Relaxed structures from a DFT study of B on Ti's site in BaTiO3 (R3m)

They can include metastable forms and reference structures, such as a clean host or a free molecule. Learned potentials proposed many of the starting structures, and made any amorphous part.

A periodic cell (BBa12O36Ti11, charge +1), relaxed in r2SCAN:
60
Lattice="-5.6797 6.5584 -4.6628 2.8399 8.198 4.6628 5.6797 6.5584 -4.6628" pbc="T T T"
O 1.344 12.332 -7.105
O -2.799 9.918 -6.958
O 2.799 9.895 -6.95
O 0.091 14.875 -6.997
O -1.078 12.349 -6.868
B 0.182 12.632 -6.421
Ti -2.792 8.123 -5.757
Ti 2.961 8.159 -5.642
O 0.503 12.783 -4.995
O -2.844 6.617 -4.668
Ba 0.014 6.51 -4.577
O 2.868 6.584 -4.562
O -1.377 9.025 -4.607
O 4.244 9.032 -4.609
O -4.229 9.079 -4.621
Ba 2.884 11.428 -4.603
Ba -2.74 11.517 -4.63
O -0.008 11.46 -4.558
O 4.12 13.919 -4.581
Ba -0.009 16.319 -4.642
O 2.739 16.255 -4.577
O 1.385 18.844 -4.582
O 1.41 9.005 -4.55
Ti -2.734 4.831 -3.418
Ti 0.063 9.656 -3.388
Ti 5.84 9.777 -3.408
Ti 3.034 14.82 -3.315
Ba 0.033 3.288 -2.257
O -1.478 5.731 -2.321
Ba -2.815 8.176 -2.282
O -0.002 8.211 -2.275
O 7.089 10.688 -2.305
Ba -0.034 13.098 -2.287
O 2.759 13.118 -2.304
Ba 5.708 13.085 -2.273
O 1.373 15.541 -2.308
Ba 2.844 17.959 -2.303
O 1.439 5.778 -2.226
Ba 2.994 8.111 -2.206
O -1.452 10.634 -2.247
O 1.424 10.634 -2.242
O 4.211 10.693 -2.228
O -2.881 13.101 -2.209
O 4.256 15.568 -2.233
Ti 2.823 11.397 -1.199
Ti -2.761 11.506 -1.162
Ti 0.113 6.483 -1.047
O -0.022 4.973 0.023
O -1.471 12.226 0.016
Ba -2.808 14.75 -0.001
O 1.305 7.397 0.079
Ba 0.004 9.837 0.068
O 2.778 9.903 0.094
O 1.372 12.324 0.066
O 4.282 12.315 0.085
O 4.034 7.506 0.217
Ti 5.669 12.964 1.122
Ti 2.864 8.271 1.244
O 4.234 9.082 2.42
O 1.333 9.068 2.458

A periodic cell (BBa12O36Ti11, charge +3), relaxed in r2SCAN:
60
Lattice="-5.6797 6.5584 -4.6628 2.8399 8.198 4.6628 5.6797 6.5584 -4.6628" pbc="T T T"
O 0.66 13.827 -6.996
O -2.824 9.786 -6.89
Ba 0.028 9.873 -6.931
O 2.849 9.928 -6.916
O 1.455 17.261 -6.884
O -1.344 12.256 -6.606
Ti 3.007 8.197 -5.748
O 0.765 13.221 -5.717
B -0.627 12.628 -5.403
Ba 0.08 6.539 -4.609
O 2.896 6.596 -4.562
O -1.367 8.993 -4.555
O 1.399 9.082 -4.576
O 4.264 9.069 -4.62
Ba -2.936 11.35 -4.589
Ba 2.835 11.491 -4.65
O -1.388 13.691 -4.58
O 4.181 13.952 -4.558
Ba 0.037 16.378 -4.595
O -2.813 6.526 -4.53
O -0.168 11.51 -4.535
O 2.798 16.309 -4.53
O 1.442 18.887 -4.493
Ti 5.716 9.915 -3.595
Ti 0.022 9.749 -3.528
Ti 3.095 14.879 -3.33
Ba 2.874 8.12 -2.294
O 0.048 8.203 -2.253
Ba -2.663 8.275 -2.284
O 1.491 10.671 -2.254
O 4.281 10.666 -2.277
Ba 0.009 13.059 -2.281
O 2.841 13.097 -2.29
Ba 5.738 13.112 -2.263
O 1.427 15.51 -2.26
O 1.38 5.741 -2.223
O -1.433 5.768 -2.241
O 5.545 8.448 -2.207
O -1.423 10.67 -2.156
O -2.821 13.082 -2.219
O -1.331 15.525 -2.238
O 4.317 15.607 -2.234
Ti 2.892 11.427 -1.301
Ti 0.015 6.504 -1.223
Ti -2.818 11.457 -1.206
Ti 0.047 16.271 -1.195
Ba -2.827 14.69 -0.064
Ba 0.078 9.805 0.028
O 1.352 2.442 0.141
O -0.021 4.945 0.059
O 1.46 7.361 0.111
O 2.931 9.713 0.075
O 1.512 12.249 0.054
O 4.364 12.304 0.113
O -1.348 12.343 0.164
Ti 0.203 12.977 1.042
Ti 2.886 8.09 1.067
Ti 5.711 13.007 1.181
Ba 2.914 11.403 2.328
O 1.416 9.057 2.429

A periodic cell (BBa12O36Ti11, charge +3), relaxed in r2SCAN:
60
Lattice="-5.6797 6.5584 -4.6628 2.8399 8.198 4.6628 5.6797 6.5584 -4.6628" pbc="T T T"
O 1.543 12.201 -7.001
O 2.848 9.799 -6.901
O -2.828 9.895 -6.898
Ba -0.039 9.915 -6.89
O 0.065 14.723 -6.903
O 1.425 17.229 -6.91
O -0.617 13.736 -6.046
Ti 2.765 8.397 -5.698
B 0.318 13.07 -5.148
O -0.127 11.863 -4.69
Ba -0.054 6.547 -4.584
O 2.758 6.516 -4.588
Ba -5.589 6.569 -4.576
O -2.804 6.576 -4.589
O 4.195 8.999 -4.585
O -1.396 9.082 -4.555
O 1.388 9.083 -4.602
Ba -2.878 11.445 -4.584
Ba 2.801 11.521 -4.572
O 1.306 13.828 -4.58
Ba -0.021 16.293 -4.638
O 1.361 18.782 -4.586
O 4.197 13.968 -4.514
O 2.81 16.359 -4.546
Ti 5.617 9.913 -3.491
Ti -2.949 4.908 -3.426
O 3.58 6.316 -3.384
Ti 2.946 14.838 -3.406
Ti -0.128 9.729 -3.313
Ba -0.044 3.241 -2.261
O -1.436 10.645 -2.254
O 4.267 10.617 -2.285
O 1.377 10.678 -2.274
Ba 5.63 13.089 -2.274
O -1.387 5.749 -2.204
O 1.325 5.697 -2.203
Ba -2.907 8.152 -2.229
O -0.035 8.218 -2.246
Ba 2.717 8.333 -2.183
O -2.808 13.086 -2.245
Ba -0.015 13.084 -2.164
O 2.818 13.094 -2.215
O -1.396 15.542 -2.247
O 1.364 15.612 -2.219
O 4.207 15.574 -2.201
Ti -0.018 6.446 -1.165
Ti 2.726 11.539 -1.165
Ti -2.923 11.487 -1.145
Ti -0.01 16.278 -1.122
O 1.355 2.478 0.113
O -0.055 4.909 0.101
O 1.488 7.338 0.135
Ba -0.048 9.85 0.076
O 1.472 12.223 0.052
O 4.206 12.197 0.051
O -1.41 12.277 0.092
O 2.874 9.684 0.152
Ti 5.525 12.825 1.137
Ti 2.582 8.288 1.37
O 1.352 9 2.457

A periodic cell (BBa26O78Ti25, charge +3), relaxed in r2SCAN:
130
Lattice="-2.8399 11.4772 -4.6628 -8.5196 -1.6396 -9.3255 -5.6797 6.5584 9.3255" pbc="T T T"
O -9.775 8.916 -11.684
O -9.912 4.137 -11.527
O -11.952 10.458 -10.64
B -10.988 9.787 -9.798
Ba -8.475 8.186 -9.3
O -11.413 8.572 -9.345
O -9.982 10.537 -9.255
O -8.542 3.256 -9.198
O -9.975 5.834 -9.207
O -7.115 10.648 -9.212
O -14.151 13.095 -9.224
Ti -8.506 1.719 -8.215
Ti -11.344 6.414 -8.053
Ti -8.41 11.547 -8.061
Ba -8.494 4.919 -6.961
Ba -5.667 9.835 -6.978
O -12.73 12.238 -7
O -9.978 2.503 -6.87
O -7.099 2.454 -6.888
O -5.671 4.858 -6.872
O -11.353 4.963 -6.912
O -12.786 7.438 -6.885
O -9.942 7.407 -6.903
O -7.116 7.368 -6.889
O -8.502 9.788 -6.877
O -9.906 12.252 -6.919
O -8.463 -0.004 -6.838
Ba -11.315 9.836 -6.834
Ti -5.672 3.259 -5.888
Ti -8.511 8.172 -5.912
Ti -11.413 13.151 -5.857
Ti -11.356 3.193 -5.785
O -12.696 13.859 -4.667
Ba -8.476 1.624 -4.616
O -7.119 4.077 -4.551
O -8.52 6.496 -4.562
Ba -5.683 6.478 -4.644
Ba -11.351 6.558 -4.604
O -4.299 8.939 -4.573
O -7.151 8.951 -4.586
Ba -14.187 11.493 -4.589
Ba -8.544 11.477 -4.619
O -15.583 13.911 -4.601
O -9.882 13.959 -4.567
O -5.669 1.572 -4.537
O -9.917 4.108 -4.549
O -4.221 4.109 -4.534
O -12.754 9.038 -4.54
O -9.967 9.014 -4.533
O -11.333 11.429 -4.541
O -5.684 11.416 -4.533
Ti -8.523 4.896 -3.574
Ti -2.823 4.96 -3.565
Ti -5.871 9.589 -3.457
Ti -11.355 9.822 -3.54
Ti -14.262 14.794 -3.494
O -4.827 11.201 -3.338
Ba -11.36 3.312 -2.266
Ba -5.674 3.269 -2.297
Ba -8.573 8.14 -2.278
Ba -14.158 8.22 -2.317
Ba -11.35 13.12 -2.317
O -12.69 15.574 -2.251
O -4.237 0.787 -2.203
O -8.49 3.232 -2.244
O -2.827 3.272 -2.216
O -12.736 5.774 -2.221
O -9.945 5.751 -2.225
O -7.044 5.779 -2.208
O -4.271 5.784 -2.201
O -11.346 8.177 -2.196
O -5.628 8.259 -2.217
Ba -2.799 8.252 -2.237
O -7.152 10.59 -2.233
O -12.794 10.656 -2.199
O -9.907 10.679 -2.199
O -14.14 13.064 -2.246
O -8.508 13.104 -2.224
Ba -5.77 13.233 -2.239
Ti -2.724 1.763 -1.2
Ti -11.33 6.536 -1.217
Ti -8.548 11.436 -1.204
Ti -14.168 11.502 -1.24
Ti -5.67 6.445 -1.14
Ba -8.522 4.903 0.031
Ba -2.839 4.941 0.041
Ba -14.062 4.961 0.022
Ba -11.35 9.833 0.037
Ba -8.56 14.775 0.042
O -4.284 2.506 0.125
O -1.442 2.468 0.099
O -11.299 4.899 0.063
O -5.663 4.954 0.096
O -9.908 7.397 0.123
O -7.112 7.422 0.114
O -4.214 7.479 0.124
O -8.516 9.836 0.12
Ba -5.693 9.826 0.079
O -12.735 12.293 0.115
O -9.915 12.306 0.113
O -6.926 12.309 0.105
O -11.341 14.715 0.117
O -12.834 7.411 0.154
Ti -5.7 3.234 1.143
Ti -8.53 8.185 1.111
Ti -11.34 13.119 1.104
Ti -5.874 13.218 1.374
O -7.092 4.12 2.442
Ba -11.374 6.515 2.402
O -8.501 6.546 2.445
Ba -5.693 6.553 2.376
O -7.048 9.071 2.446
Ba -8.552 11.463 2.376
O -5.615 11.504 2.382
O -9.905 13.935 2.448
O -7.114 13.934 2.424
O -4.227 4.168 2.474
O -9.958 9.017 2.454
O -8.526 16.371 2.467
Ti -8.532 4.933 3.432
Ti -5.668 9.837 3.459
Ti -8.65 14.848 3.568
Ba -8.502 8.209 4.684
O -7.054 5.769 4.794
O -4.26 5.757 4.792
O -5.662 8.189 4.761
O -7.097 10.701 4.767
O -8.506 13.098 4.787
Ti -5.671 6.574 5.768
O -7.11 7.427 7.115

A periodic cell (BBa12O36Ti11, charge +3), relaxed in r2SCAN:
60
Lattice="-5.6797 6.5584 -4.6628 2.8399 8.198 4.6628 5.6797 6.5584 -4.6628" pbc="T T T"
Ba -0.011 13.126 -9.273
O 2.788 9.796 -6.894
O -2.841 9.872 -6.925
Ba -0.009 9.915 -6.944
O 0.102 14.674 -6.901
O 1.226 12.491 -6.847
B 0.673 13.553 -6.057
Ti 2.821 8.316 -5.728
O -0.848 13.099 -5.623
O 1.367 13.974 -4.879
Ba 2.759 11.543 -4.711
O -1.368 13.88 -4.653
Ba -0.016 16.371 -4.655
O -2.857 6.522 -4.603
O -1.411 8.989 -4.601
O 1.405 8.955 -4.603
O 4.197 8.97 -4.62
Ba -2.876 11.433 -4.609
O 4.218 13.951 -4.617
O 2.804 16.418 -4.603
O 2.823 6.494 -4.524
O -0.007 11.318 -4.465
Ti -0.046 9.779 -3.534
Ti 5.733 9.891 -3.528
Ti 2.929 14.841 -3.549
Ba -2.739 8.234 -2.384
Ba -0.001 13.117 -2.395
Ba -0.044 3.266 -2.31
O -1.406 5.729 -2.274
Ba 2.813 8.191 -2.301
O 1.405 10.595 -2.26
O 4.194 10.623 -2.28
O 7.042 10.658 -2.287
O 2.761 13.041 -2.315
O -2.86 13.096 -2.266
Ba 5.623 13.119 -2.328
O 4.164 15.54 -2.335
O -1.428 15.571 -2.264
O 1.344 15.58 -2.305
O 1.451 5.721 -2.239
O 0.013 8.128 -2.248
O -1.485 10.667 -2.214
Ti 2.803 11.431 -1.325
Ti -0.014 16.37 -1.282
Ti -0.008 6.537 -1.242
Ti -2.801 11.506 -1.17
Ba -0.03 9.855 0.022
O 4.174 12.261 0.012
Ba 2.803 14.749 -0.044
O 1.358 2.484 0.064
O -0.038 4.867 0.076
O 1.419 7.354 0.097
O 2.823 9.745 0.083
O -1.455 12.325 0.084
O 1.335 12.301 0.058
O 7.031 12.342 0.141
Ti 5.466 13.008 0.999
Ti 0.034 13.126 1.048
Ti 2.609 8.263 1.252
O 1.369 8.988 2.38

A periodic cell (BBa12O36Ti11, charge +2, atomic moments summing to 0.9 μB), relaxed in r2SCAN:
60
Lattice="-5.6797 6.5584 -4.6628 2.8399 8.198 4.6628 5.6797 6.5584 -4.6628" pbc="T T T"
Ba 0.002 13.112 -9.276
O 1.598 12.187 -7.085
O 2.892 9.776 -6.92
O -2.857 9.855 -6.893
O -1.212 12.45 -6.788
Ti 2.958 8.289 -5.802
B -0.348 12.526 -5.736
O 0.43 13.827 -5.688
O -0.08 11.597 -4.784
Ba 2.79 11.504 -4.71
O -1.415 9.042 -4.6
O 4.244 9.017 -4.562
O 1.362 9.074 -4.613
O 1.328 13.867 -4.644
O 4.17 13.98 -4.64
O 2.796 16.374 -4.613
O 2.837 6.552 -4.54
Ti 5.678 10.072 -3.6
Ti -0.031 9.721 -3.528
Ti 3.005 14.888 -3.456
Ba -2.844 8.196 -2.357
Ba -0.077 13.134 -2.354
O -1.331 5.789 -2.307
O 0 8.248 -2.317
Ba 2.865 8.19 -2.28
O 4.299 10.569 -2.303
O 7.039 10.617 -2.265
O -1.469 10.68 -2.314
O 1.416 10.697 -2.341
O 2.824 13.1 -2.343
Ba 5.671 13.164 -2.298
O 1.375 15.596 -2.315
O 4.233 15.586 -2.304
Ba 2.856 18.055 -2.35
O 1.422 5.803 -2.233
Ti 0.003 6.577 -1.259
Ti 2.722 11.518 -1.263
Ti -0.016 16.382 -1.258
Ti -2.82 11.496 -1.23
Ba 2.8 4.935 0.024
O -0.029 4.981 0.026
Ba -0.007 9.887 -0.002
Ba 5.622 9.884 0.031
O -1.391 12.276 -0.006
O 1.488 12.273 -0.04
O 0.037 14.746 0.003
Ba 2.841 14.751 -0.02
O 1.333 7.44 0.077
O 2.796 9.849 0.057
O 4.295 12.323 0.056
O 7.06 12.32 0.123
O 1.308 2.455 0.177
O 4.053 7.408 0.192
Ti 2.75 8.267 1.098
Ti 5.618 13.096 1.057
Ti -0.051 13.172 1.082
Ba 2.84 11.503 2.302
O 4.247 9.078 2.432
O 2.759 6.515 2.458
O 1.376 9.027 2.463

A periodic cell (BBa12O36Ti11, charge +2, net moment 1 μB), relaxed in HSE06:
60
Lattice="-5.6797 6.5584 -4.6628 2.8399 8.198 4.6628 5.6797 6.5584 -4.6628" pbc="T T T"
O -1.289 12.353 -7.083
Ba -0.024 9.873 -7
O -0.062 14.503 -7.01
O -2.802 9.8 -6.864
O 1.507 17.169 -6.888
O 2.819 9.826 -6.846
O 1.134 12.371 -6.849
B -0.087 13.078 -6.683
Ti 2.688 8.314 -5.796
O -0.466 12.977 -5.015
Ba 2.766 11.554 -4.65
O -1.332 13.892 -4.671
Ba 0.054 16.327 -4.673
O 2.814 6.493 -4.569
O 4.286 9.012 -4.587
O 1.422 9.082 -4.558
Ba -2.892 11.399 -4.637
O 2.932 16.415 -4.568
O 1.407 18.826 -4.625
O -2.814 6.516 -4.52
O -1.315 9.132 -4.519
O 4.335 13.959 -4.523
O 1.628 14.028 -4.352
Ti 5.636 9.709 -3.611
Ti 2.943 14.814 -3.553
Ti -0.061 9.572 -3.266
Ba -2.964 8.09 -2.263
Ba 2.858 8.117 -2.289
O -1.336 10.684 -2.291
O 1.435 10.672 -2.29
O -2.795 13.037 -2.253
Ba 0.073 13.134 -2.254
Ba 5.672 13.069 -2.302
O -1.328 15.554 -2.262
O -1.418 5.74 -2.162
O 1.361 5.738 -2.18
O -0.012 8.154 -2.222
O 4.257 10.588 -2.221
O 4.323 15.623 -2.162
O 2.921 13.009 -2.146
O 1.446 15.629 -2.15
Ti -2.856 11.445 -1.263
Ti 2.894 11.412 -1.284
Ti 0.031 16.382 -1.285
Ti -0.032 6.371 -1.134
Ba -2.815 14.709 -0.119
Ba 2.845 14.691 0.031
O 1.365 2.467 0.101
O -0.021 4.871 0.098
O 1.517 7.346 0.13
O 2.874 9.725 0.108
Ba 0.002 9.855 0.059
O -1.355 12.316 0.103
O 1.385 12.295 0.133
O 4.326 12.253 0.126
Ti 0.013 13.082 1.045
Ti 5.717 13.099 1.023
Ti 2.634 8.271 1.241
Ba 2.865 11.454 2.314
O 1.439 8.996 2.379

A periodic cell (BBa12O36Ti11, net moment 1 μB), relaxed in HSE06:
60
Lattice="-5.6797 6.5584 -4.6628 2.8399 8.198 4.6628 5.6797 6.5584 -4.6628" pbc="T T T"
O 2.78 9.838 -6.875
Ba 0.008 9.959 -6.897
O 0.038 14.674 -6.905
O 1.244 12.58 -6.753
B 0.655 13.702 -6.211
Ti 2.973 8.303 -5.768
O 1.228 13.833 -4.975
Ba -5.661 6.584 -4.655
O -1.455 8.908 -4.671
Ba -2.666 11.538 -4.67
O -2.898 6.477 -4.562
Ba 0.046 6.561 -4.638
O 1.431 8.946 -4.551
O 4.235 8.985 -4.606
Ba 2.895 11.49 -4.627
O 4.161 13.939 -4.569
O 2.779 16.331 -4.555
Ba 0.016 16.431 -4.638
O -0.004 11.243 -4.443
Ti 0.207 9.828 -3.454
Ti 5.869 9.948 -3.525
Ti 3.014 14.876 -3.431
O 4.081 5.617 -2.409
Ba -2.632 8.293 -2.364
Ba 0.009 13.098 -2.415
Ba 0.062 3.304 -2.306
O -1.506 5.694 -2.297
O 4.228 10.638 -2.259
O 7.073 10.629 -2.308
O 2.777 13.05 -2.307
Ba 5.737 13.148 -2.308
O 1.339 15.495 -2.311
O 4.193 15.575 -2.295
O -0.031 17.918 -2.264
O 1.329 5.722 -2.246
O -0.013 8.11 -2.218
Ba 2.972 8.139 -2.244
O 1.433 10.567 -2.235
O -2.875 13.063 -2.177
O -1.469 10.674 -2.146
Ti 0.136 6.597 -1.155
Ti 2.967 11.5 -1.224
Ti 0.107 16.421 -1.209
Ti -2.738 11.563 -1.124
Ba 0.054 9.86 0.048
O 4.16 12.245 -0.008
O 7.021 12.249 0.034
O 5.631 14.703 0.028
O 1.386 2.478 0.096
O -0.013 4.874 0.089
O 1.335 7.343 0.055
O 2.794 9.831 0.109
O -1.493 12.304 0.143
O 1.363 12.302 0.054
O 4.086 7.451 0.21
Ti 0.177 13.13 1.083
Ti 5.776 13.169 1.108
Ti 2.93 8.307 1.192
O 1.324 9.05 2.448
O 4.192 9.012 2.44

A periodic cell (BBa12O36Ti11, charge +2, net moment 1 μB), relaxed in DD-RSH-CAM:
60
Lattice="-5.6797 6.5584 -4.6628 2.8399 8.198 4.6628 5.6797 6.5584 -4.6628" pbc="T T T"
O -1.303 12.356 -7.096
Ba -0.029 9.877 -6.998
O -0.084 14.494 -7.025
O -2.8 9.796 -6.859
O 1.528 17.176 -6.88
O 2.81 9.822 -6.847
O 1.104 12.379 -6.848
B -0.109 13.081 -6.708
Ti 2.687 8.319 -5.793
O -0.493 12.998 -5.008
Ba 2.756 11.566 -4.658
O -1.332 13.909 -4.677
Ba 0.059 16.327 -4.673
O 2.813 6.482 -4.573
O 4.276 9.016 -4.598
O 1.425 9.069 -4.558
O 2.939 16.421 -4.567
O 1.414 18.828 -4.629
O -2.812 6.508 -4.517
O -1.306 9.135 -4.5
O 4.335 13.961 -4.521
O 1.644 14.044 -4.336
Ti 5.613 9.721 -3.627
Ti 2.958 14.83 -3.558
Ti -0.056 9.56 -3.255
Ba -2.985 8.081 -2.264
Ba 2.851 8.114 -2.294
O -1.325 10.676 -2.288
O 1.445 10.661 -2.28
O -2.783 13.034 -2.253
Ba 0.083 13.142 -2.258
Ba 5.673 13.068 -2.308
O -1.317 15.564 -2.253
O -1.425 5.739 -2.157
O 1.345 5.743 -2.168
O -0.017 8.148 -2.216
O 4.259 10.577 -2.224
O 4.325 15.625 -2.162
O 2.924 12.985 -2.139
O 1.445 15.635 -2.141
Ti -2.836 11.441 -1.266
Ti 2.904 11.402 -1.279
Ti 0.036 16.385 -1.285
Ti -0.043 6.377 -1.14
Ba -2.807 14.712 -0.128
Ba 2.772 4.832 0.026
Ba 2.849 14.682 0.028
O 1.351 2.473 0.107
O -0.035 4.866 0.099
O 1.522 7.349 0.14
O 2.875 9.721 0.113
Ba 0.005 9.853 0.063
O 4.343 12.247 0.126
O -1.344 12.318 0.105
O 1.384 12.291 0.135
Ti 0.025 13.076 1.039
Ti 5.74 13.095 1.011
Ti 2.635 8.268 1.245
Ba 2.873 11.458 2.305
O 1.445 8.996 2.376

A periodic cell (BBa12O36Ti11, net moment 1 μB), relaxed in DD-RSH-CAM:
60
Lattice="-5.6797 6.5584 -4.6628 2.8399 8.198 4.6628 5.6797 6.5584 -4.6628" pbc="T T T"
O 2.787 9.831 -6.868
Ba 0.012 9.984 -6.881
O 0.036 14.69 -6.921
O 1.246 12.602 -6.772
B 0.64 13.706 -6.254
Ti 2.973 8.302 -5.769
O 1.188 13.819 -5.002
Ba -5.657 6.585 -4.652
O -1.467 8.885 -4.687
Ba -2.65 11.542 -4.666
O -2.886 6.469 -4.579
Ba 0.055 6.557 -4.634
O 4.231 8.991 -4.615
Ba 2.898 11.497 -4.633
O 4.144 13.95 -4.553
Ba 0.016 16.436 -4.637
O 1.448 8.942 -4.54
O 2.779 16.327 -4.538
O -0.004 11.212 -4.417
Ti 5.87 9.952 -3.538
Ti 0.237 9.809 -3.433
Ti 3.027 14.898 -3.403
O 4.057 5.604 -2.423
Ba -2.629 8.301 -2.361
Ba 0.001 13.092 -2.417
Ba 0.064 3.308 -2.306
O -1.516 5.694 -2.311
O 4.228 10.646 -2.254
O 7.06 10.625 -2.319
O 2.783 13.048 -2.296
Ba 5.744 13.145 -2.308
O 1.347 15.485 -2.323
O 4.205 15.583 -2.282
O -0.027 17.906 -2.27
O 1.32 5.729 -2.244
O -0.018 8.116 -2.222
Ba 2.987 8.126 -2.235
O 1.444 10.564 -2.231
O -2.873 13.056 -2.165
O -1.474 10.676 -2.13
Ti 0.14 6.597 -1.15
Ti 2.969 11.5 -1.222
Ti 0.112 16.417 -1.215
Ti -2.733 11.563 -1.112
O 1.32 7.341 0.044
O 4.165 12.243 -0.009
O 7.022 12.245 0.036
O 5.636 14.695 0.027
O 1.384 2.488 0.089
O -0.018 4.881 0.078
O 2.796 9.835 0.115
Ba 0.055 9.858 0.052
O -1.491 12.297 0.139
O 1.36 12.301 0.056
O 4.065 7.459 0.227
Ti 0.177 13.136 1.078
Ti 5.77 13.162 1.09
Ti 2.929 8.323 1.21
O 4.187 9.011 2.435
O 1.327 9.053 2.45

A periodic cell (BBa12O36Ti11, charge -1), relaxed in r2SCAN:
60
Lattice="-5.6797 6.5584 -4.6628 2.8399 8.198 4.6628 5.6797 6.5584 -4.6628" pbc="T T T"
Ba 0.016 13.13 -9.226
O 2.784 9.84 -6.889
Ba 0.019 9.975 -6.897
O 1.343 12.511 -6.855
O 0.141 14.612 -6.858
B 0.829 13.607 -6.137
Ti -2.757 8.228 -5.851
Ti 2.928 8.266 -5.748
O 1.316 13.891 -4.88
Ba 0.032 6.558 -4.653
O -1.449 8.943 -4.673
Ba -2.69 11.536 -4.655
Ba 2.817 11.53 -4.657
Ba 0.011 16.348 -4.657
O -2.87 6.523 -4.606
O 1.428 8.955 -4.561
O 4.241 8.975 -4.583
O 4.199 13.941 -4.598
O 2.805 16.367 -4.586
O -0.005 11.276 -4.47
Ti -2.73 4.989 -3.515
Ti 5.828 9.918 -3.503
Ti 2.956 14.847 -3.474
Ti 0.164 9.847 -3.442
O 4.077 5.618 -2.398
Ba -2.645 8.315 -2.368
Ba 0.013 13.114 -2.429
Ba 0.017 3.298 -2.298
O -1.479 5.725 -2.301
O 1.338 5.713 -2.256
O 4.239 10.615 -2.257
O 7.078 10.638 -2.316
O 2.785 13.063 -2.305
Ba 5.694 13.136 -2.293
O 1.355 15.529 -2.322
O 4.178 15.571 -2.317
O -0.052 17.951 -2.289
O 0.012 8.131 -2.232
Ba 2.986 8.121 -2.227
O 1.43 10.591 -2.237
O -1.443 10.681 -2.191
O -2.897 13.094 -2.203
Ti 2.935 11.47 -1.18
Ti 0.11 6.598 -1.136
Ti -2.757 11.562 -1.113
O 7.026 12.24 0.026
O 4.16 12.259 0.011
O 5.618 14.713 0.022
O 1.398 2.483 0.07
O -0.024 4.872 0.083
O 1.336 7.341 0.067
Ba 0.028 9.871 0.068
O 2.774 9.85 0.098
O -1.491 12.308 0.101
O 1.337 12.329 0.07
O 4.07 7.443 0.2
Ti 5.739 13.127 1.142
Ti 2.901 8.273 1.235
O 1.32 9.044 2.436
O 4.189 9.014 2.44

A periodic cell (BBa12O36Ti11, charge +3), relaxed in HSE06:
60
Lattice="-5.6797 6.5584 -4.6628 2.8399 8.198 4.6628 5.6797 6.5584 -4.6628" pbc="T T T"
O 0.003 14.505 -7.079
Ba -0.02 9.88 -6.972
O -1.206 12.366 -6.974
O 1.223 12.37 -6.95
O -2.796 9.804 -6.881
O 1.446 17.147 -6.914
O 2.799 9.789 -6.826
B 0.003 13.086 -6.752
Ti 2.786 8.367 -5.678
O -0.011 13.164 -4.927
Ba -2.772 11.467 -4.66
Ba 0.002 16.365 -4.663
Ba -0.013 6.497 -4.597
O 2.832 6.499 -4.563
O 4.268 9.007 -4.617
Ba 2.803 11.539 -4.629
O -1.201 13.882 -4.58
O 1.174 13.888 -4.567
O 1.404 18.825 -4.622
O -2.834 6.516 -4.536
O 1.444 9.039 -4.55
O -1.283 9.116 -4.52
O 4.163 13.93 -4.484
O 2.819 16.311 -4.52
Ti 5.752 9.739 -3.579
Ti 3.019 14.871 -3.353
Ti -0.054 9.568 -3.228
O -1.376 10.637 -2.265
O 1.403 10.672 -2.298
Ba 5.667 13.071 -2.308
O -1.391 5.735 -2.159
O 1.388 5.729 -2.188
Ba -2.917 8.108 -2.227
O -0.005 8.141 -2.182
Ba 2.931 8.104 -2.239
O 4.204 10.628 -2.231
O -2.824 12.993 -2.244
O 2.822 13.049 -2.188
Ba 0.009 13.111 -2.19
O -1.363 15.586 -2.24
O 1.415 15.575 -2.192
O 4.256 15.567 -2.225
Ti 2.849 11.427 -1.288
Ti 0.016 16.388 -1.29
Ti -2.881 11.458 -1.241
Ti 0.014 6.358 -1.144
O 1.393 2.491 0.08
O 0.002 4.866 0.103
O 1.51 7.341 0.126
O 2.846 9.75 0.089
Ba -0.015 9.853 0.088
O -1.399 12.279 0.101
O 4.311 12.288 0.11
O 1.348 12.296 0.153
Ti 5.694 13.09 1.022
Ti -0.039 13.114 1.067
Ti 2.657 8.293 1.219
Ba 2.846 11.464 2.316
O 1.439 8.98 2.355
Ba 2.84 8.157 4.526

A periodic cell (BBa12O36Ti11, charge +2, atomic moments summing to 0.9 μB), relaxed in HSE06:
60
Lattice="-5.6797 6.5584 -4.6628 2.8399 8.198 4.6628 5.6797 6.5584 -4.6628" pbc="T T T"
O -1.291 12.355 -7.075
Ba -0.021 9.87 -6.993
O -0.059 14.51 -7.006
O -2.805 9.802 -6.872
O 2.822 9.827 -6.853
O 1.139 12.373 -6.852
O 1.497 17.169 -6.891
B -0.084 13.081 -6.672
Ti 2.693 8.309 -5.79
O -0.452 12.97 -5.026
O -1.332 13.888 -4.67
Ba 0.05 16.324 -4.667
O 2.819 6.499 -4.57
O 4.287 9.012 -4.587
O 1.422 9.081 -4.564
Ba -2.884 11.404 -4.633
Ba 2.768 11.548 -4.646
O 2.926 16.415 -4.569
O 1.411 18.825 -4.626
O -2.817 6.52 -4.527
O -1.318 9.126 -4.528
O 4.334 13.956 -4.53
O 1.621 14.023 -4.361
Ti 5.641 9.705 -3.596
Ti 2.939 14.808 -3.545
Ti -0.061 9.58 -3.264
Ba -2.952 8.095 -2.256
Ba 2.853 8.125 -2.285
O -1.341 10.68 -2.297
O 1.431 10.671 -2.294
O -2.797 13.039 -2.259
Ba 0.067 13.13 -2.253
Ba 5.674 13.07 -2.298
O -1.334 15.554 -2.268
O -1.417 5.737 -2.171
O 1.371 5.735 -2.191
O -0.013 8.152 -2.223
O 4.254 10.592 -2.228
O 2.917 13.016 -2.152
O 1.445 15.626 -2.158
O 4.323 15.618 -2.166
Ti 2.894 11.417 -1.274
Ti 0.031 16.382 -1.277
Ti -2.865 11.447 -1.248
Ti -0.028 6.371 -1.128
Ba -2.816 14.711 -0.113
Ba 2.843 14.697 0.039
O 1.37 2.465 0.1
O -0.02 4.871 0.093
O 1.515 7.344 0.122
O 2.875 9.728 0.102
Ba 0.003 9.851 0.063
O -1.36 12.314 0.099
O 1.386 12.294 0.127
O 4.324 12.254 0.12
Ti 5.71 13.101 1.036
Ti 0.012 13.083 1.053
Ti 2.642 8.268 1.245
Ba 2.862 11.453 2.323
O 1.437 8.996 2.377
